Relaxed structures: Ba2PbF6

Films of Ba2PbF6 with (001) faces were cut to different thicknesses. Each has the bulk's composition, and bare surfaces. Indices refer to the conventional cell of the ordered crystal (Immm). On the cubic axes of the simpler crystal in which Ba and Pb aren't told apart, (001) is of the type {110}. The in-plane lattice was held at the bulk's, and all atoms relaxed.

Ba2PbF6 (Immm), relaxed in SOGGA (VASP):
{"group": "Immm", "cell": {"a": 4.282, "b": 6.041, "c": 12.791}, "sites": [["Ba", "4i", 0, 0, 0.3346], ["F", "4h", 0, 0.2604, 0.5], ["F", "8l", 0, 0.2455, 0.1629], ["Pb", "2a", 0, 0, 0]]}

Ba2PbF6 (Immm), relaxed in r2SCAN+rVV10 (our DFT code):
{"group": "Immm", "cell": {"a": 4.301, "b": 6.072, "c": 12.849}, "sites": [["Ba", "4i", 0, 0, 0.3348], ["F", "4h", 0, 0.262, 0.5], ["F", "8l", 0, 0.2446, 0.1624], ["Pb", "2a", 0, 0, 0]]}

The (001) surface of Ba2PbF6 (Immm), 6.4 Å film, relaxed in HSE06 (our DFT code):
9
Lattice="6.1209 0 0 0 4.3368 0 0 0 17.2407" pbc="T T F"
Ba 0 0 6.586
F 1.458 2.168 6.588
F 4.663 2.168 6.588
F 1.565 0 8.62
F 4.556 0 8.62
Pb 3.06 2.168 8.62
Ba 0 0 10.655
F 1.458 2.168 10.652
F 4.663 2.168 10.652

The (001) surface of Ba2PbF6 (Immm), 6.4 Å film, relaxed in PBEsol (our DFT code):
9
Lattice="6.0556 0 0 0 4.2922 0 0 0 17.2407" pbc="T T F"
Ba 0 0 6.604
F 1.447 2.146 6.607
F 4.609 2.146 6.607
F 1.548 0 8.62
F 4.508 0 8.62
Pb 3.028 2.146 8.62
Ba 0 0 10.637
F 1.447 2.146 10.634
F 4.609 2.146 10.634

The (001) surface of Ba2PbF6 (Immm), 6.4 Å film, relaxed in r2SCAN (our DFT code):
9
Lattice="6.1029 0 0 0 4.3235 0 0 0 17.2407" pbc="T T F"
Ba 0 0 6.586
F 1.462 2.162 6.599
F 4.64 2.162 6.599
F 1.568 0 8.62
F 4.535 0 8.62
Pb 3.051 2.162 8.62
F 1.462 2.162 10.642
F 4.64 2.162 10.642
Ba 0 0 10.655

The (001) surface of Ba2PbF6 (Immm), 6.4 Å film, relaxed in SOGGA (VASP):
9
Lattice="6.0405 0 0 0 4.2815 0 0 0 17.2407" pbc="T T F"
Ba 0 0 6.603
F 1.445 2.141 6.606
F 4.595 2.141 6.606
F 1.542 0 8.62
F 4.499 0 8.62
Pb 3.02 2.141 8.62
Ba 0 0 10.638
F 1.445 2.141 10.635
F 4.595 2.141 10.635

The (001) surface of Ba2PbF6 (Immm), 6.4 Å film, relaxed in r2SCAN+rVV10 (our DFT code):
9
Lattice="6.0716 0 0 0 4.3012 0 0 0 17.2407" pbc="T T F"
Ba 0 0 6.587
F 1.461 2.151 6.601
F 4.61 2.151 6.601
F 1.558 0 8.62
F 4.513 0 8.62
Pb 3.036 2.151 8.62
F 1.461 2.151 10.64
F 4.61 2.151 10.64
Ba 0 0 10.653

The (001) surface of Ba2PbF6 (Immm), 12.8 Å film, relaxed in HSE06 (our DFT code):
18
Lattice="6.1209 0 0 0 4.3368 0 0 0 23.6523" pbc="T T F"
F 1.471 2.168 6.537
F 4.65 2.168 6.537
Ba 0 0 6.595
Pb 3.06 2.168 8.484
F 1.583 0 8.58
F 4.538 0 8.58
F 1.547 2.168 10.685
F 4.573 2.168 10.685
Ba 0 0 10.78
Ba 3.06 2.168 12.872
F 1.513 0 12.968
F 4.608 0 12.968
F 1.478 2.168 15.072
F 4.643 2.168 15.072
Pb 0 0 15.169
F 1.59 0 17.115
F 4.531 0 17.115
Ba 3.06 2.168 17.057

The (001) surface of Ba2PbF6 (Immm), 12.8 Å film, relaxed in PBEsol (our DFT code):
18
Lattice="6.0556 0 0 0 4.2922 0 0 0 23.6523" pbc="T T F"
Ba 0 0 6.647
F 1.457 2.146 6.587
F 4.599 2.146 6.587
Pb 3.028 2.146 8.525
F 1.566 0 8.621
F 4.49 0 8.621
F 1.532 2.146 10.696
F 4.524 2.146 10.696
Ba 0 0 10.791
Ba 3.028 2.146 12.861
F 1.496 0 12.957
F 4.56 0 12.957
F 1.462 2.146 15.031
F 4.594 2.146 15.031
Pb 0 0 15.128
Ba 3.028 2.146 17.005
F 1.571 0 17.065
F 4.485 0 17.065

The (001) surface of Ba2PbF6 (Immm), 12.8 Å film, relaxed in r2SCAN (our DFT code):
18
Lattice="6.1029 0 0 0 4.3235 0 0 0 23.6523" pbc="T T F"
Ba 0 0 6.604
F 1.473 2.162 6.558
F 4.63 2.162 6.558
Pb 3.051 2.162 8.506
F 1.586 0 8.596
F 4.517 0 8.596
F 1.548 2.162 10.681
F 4.555 2.162 10.681
Ba 0 0 10.778
Ba 3.051 2.162 12.874
F 1.503 0 12.971
F 4.6 0 12.971
Pb 0 0 15.146
F 1.466 2.162 15.056
F 4.637 2.162 15.056
Ba 3.051 2.162 17.048
F 1.578 0 17.094
F 4.524 0 17.094

The (001) surface of Ba2PbF6 (Immm), 12.8 Å film, relaxed in SOGGA (VASP):
18
Lattice="6.0405 0 0 0 4.2815 0 0 0 23.6523" pbc="T T F"
Ba 0 0 6.644
F 1.455 2.141 6.585
F 4.586 2.141 6.585
Pb 3.02 2.141 8.525
F 1.56 0 8.619
F 4.481 0 8.619
F 1.53 2.141 10.696
F 4.511 2.141 10.696
Ba 0 0 10.79
Ba 3.02 2.141 12.862
F 1.491 0 12.956
F 4.55 0 12.956
F 1.46 2.141 15.033
F 4.58 2.141 15.033
Pb 0 0 15.127
Ba 3.02 2.141 17.009
F 1.565 0 17.067
F 4.475 0 17.067

The (001) surface of Ba2PbF6 (Immm), 12.8 Å film, relaxed in r2SCAN+rVV10 (our DFT code):
18
Lattice="6.0716 0 0 0 4.3012 0 0 0 23.6523" pbc="T T F"
Ba 0 0 6.62
F 1.471 2.151 6.575
F 4.601 2.151 6.575
Pb 3.036 2.151 8.526
F 1.577 0 8.613
F 4.495 0 8.613
F 1.542 2.151 10.685
F 4.529 2.151 10.685
Ba 0 0 10.781
Ba 3.036 2.151 12.871
F 1.494 0 12.967
F 4.578 0 12.967
F 1.459 2.151 15.039
F 4.613 2.151 15.039
Pb 0 0 15.127
Ba 3.036 2.151 17.032
F 1.565 0 17.077
F 4.507 0 17.077

The (001) surface of Ba2PbF6 (Immm), 19.2 Å film, relaxed in HSE06 (our DFT code):
27
Lattice="6.1209 0 0 0 4.3368 0 0 0 30.0639" pbc="T T F"
F 1.47 2.168 6.505
F 4.651 2.168 6.505
Ba 0 0 6.555
F 1.583 0 8.543
F 4.538 0 8.543
Pb 3.06 2.168 8.458
Ba 0 0 10.729
F 1.55 2.168 10.657
F 4.571 2.168 10.657
F 1.502 0 12.929
F 4.619 0 12.929
Ba 3.06 2.168 12.878
Pb 0 0 15.032
F 1.468 2.168 15.032
F 4.653 2.168 15.032
F 1.502 0 17.135
F 4.619 0 17.135
Ba 3.06 2.168 17.186
Ba 0 0 19.335
F 1.55 2.168 19.407
F 4.571 2.168 19.407
F 1.583 0 21.521
F 4.538 0 21.521
Pb 3.06 2.168 21.606
Ba 0 0 23.509
F 1.47 2.168 23.559
F 4.651 2.168 23.559

The (001) surface of Ba2PbF6 (Immm), 19.2 Å film, relaxed in PBEsol (our DFT code):
27
Lattice="6.0556 0 0 0 4.2922 0 0 0 30.0639" pbc="T T F"
Ba 0 0 6.642
F 1.456 2.146 6.589
F 4.599 2.146 6.589
Pb 3.028 2.146 8.533
F 1.566 0 8.617
F 4.489 0 8.617
F 1.535 2.146 10.703
F 4.521 2.146 10.703
Ba 0 0 10.774
F 1.488 0 12.949
F 4.567 0 12.949
Ba 3.028 2.146 12.9
Pb 0 0 15.032
F 1.452 2.146 15.032
F 4.603 2.146 15.032
F 1.488 0 17.115
F 4.567 0 17.115
Ba 3.028 2.146 17.164
Ba 0 0 19.29
F 1.535 2.146 19.361
F 4.521 2.146 19.361
F 1.566 0 21.447
F 4.489 0 21.447
Pb 3.028 2.146 21.531
Ba 0 0 23.422
F 1.456 2.146 23.475
F 4.599 2.146 23.475

The (001) surface of Ba2PbF6 (Immm), 19.2 Å film, relaxed in r2SCAN (our DFT code):
27
Lattice="6.1029 0 0 0 4.3235 0 0 0 30.0639" pbc="T T F"
F 1.472 2.162 6.536
F 4.63 2.162 6.536
Ba 0 0 6.576
Pb 3.051 2.162 8.49
F 1.586 0 8.569
F 4.517 0 8.569
Ba 0 0 10.739
F 1.551 2.162 10.665
F 4.552 2.162 10.665
F 1.495 0 12.941
F 4.608 0 12.941
Ba 3.051 2.162 12.887
Pb 0 0 15.032
F 1.455 2.162 15.032
F 4.647 2.162 15.032
F 1.495 0 17.123
F 4.608 0 17.123
Ba 3.051 2.162 17.177
Ba 0 0 19.325
F 1.551 2.162 19.399
F 4.552 2.162 19.399
F 1.586 0 21.495
F 4.517 0 21.495
Pb 3.051 2.162 21.574
Ba 0 0 23.488
F 1.472 2.162 23.528
F 4.63 2.162 23.528

The (001) surface of Ba2PbF6 (Immm), 19.2 Å film, relaxed in SOGGA (VASP):
27
Lattice="6.0405 0 0 0 4.2815 0 0 0 30.0639" pbc="T T F"
Ba 0 0 6.64
F 1.454 2.141 6.59
F 4.586 2.141 6.59
Pb 3.02 2.141 8.534
F 1.56 0 8.617
F 4.48 0 8.617
F 1.532 2.141 10.705
F 4.509 2.141 10.705
Ba 0 0 10.774
F 1.483 0 12.949
F 4.557 0 12.949
Ba 3.02 2.141 12.9
Pb 0 0 15.032
F 1.45 2.141 15.032
F 4.59 2.141 15.032
F 1.483 0 17.115
F 4.557 0 17.115
Ba 3.02 2.141 17.164
Ba 0 0 19.29
F 1.532 2.141 19.359
F 4.509 2.141 19.359
F 1.56 0 21.447
F 4.48 0 21.447
Pb 3.02 2.141 21.53
Ba 0 0 23.423
F 1.454 2.141 23.474
F 4.586 2.141 23.474

The (001) surface of Ba2PbF6 (Immm), 19.2 Å film, relaxed in r2SCAN+rVV10 (our DFT code):
27
Lattice="6.0716 0 0 0 4.3012 0 0 0 30.0639" pbc="T T F"
Ba 0 0 6.608
F 1.47 2.151 6.57
F 4.601 2.151 6.57
Pb 3.036 2.151 8.526
F 1.578 0 8.602
F 4.494 0 8.602
F 1.545 2.151 10.686
F 4.527 2.151 10.686
Ba 0 0 10.759
Ba 3.036 2.151 12.898
F 1.487 0 12.951
F 4.584 0 12.951
Pb 0 0 15.032
F 1.447 2.151 15.032
F 4.625 2.151 15.032
F 1.487 0 17.113
F 4.584 0 17.113
Ba 3.036 2.151 17.166
Ba 0 0 19.305
F 1.545 2.151 19.378
F 4.527 2.151 19.378
F 1.578 0 21.462
F 4.494 0 21.462
Pb 3.036 2.151 21.538
Ba 0 0 23.456
F 1.47 2.151 23.494
F 4.601 2.151 23.494
